Relaxed structures: BaSe

Biaxial strain was applied to BaSe in the (001) plane. Positive strain is tensile. The atoms and the rest of the lattice relaxed, so that the only stress is the imposed one.

BaSe (Fm-3m), -0.75% biaxial strain in the (001) plane, relaxed in PBEsol (VASP):
{"group": "I4/mmm", "cell": {"a": 4.617, "c": 6.592}, "sites": [["Ba", "2a", 0, 0, 0], ["Se", "2b", 0, 0, 0.5]]}

BaSe (Fm-3m), +0.75% biaxial strain in the (001) plane, relaxed in PBEsol (VASP):
{"group": "I4/mmm", "cell": {"a": 4.687, "c": 6.565}, "sites": [["Ba", "2a", 0, 0, 0], ["Se", "2b", 0, 0, 0.5]]}

BaSe (Fm-3m), +1.5% biaxial strain in the (001) plane, relaxed in PBEsol (VASP):
{"group": "I4/mmm", "cell": {"a": 4.722, "c": 6.552}, "sites": [["Ba", "2a", 0, 0, 0], ["Se", "2b", 0, 0, 0.5]]}

BaSe (Fm-3m), +1.5% biaxial strain in the (001) plane, other dimensions held, relaxed in PBEsol (VASP):
{"group": "I4/mmm", "cell": {"a": 4.722, "c": 6.579}, "sites": [["Ba", "2a", 0, 0, 0], ["Se", "2b", 0, 0, 0.5]]}
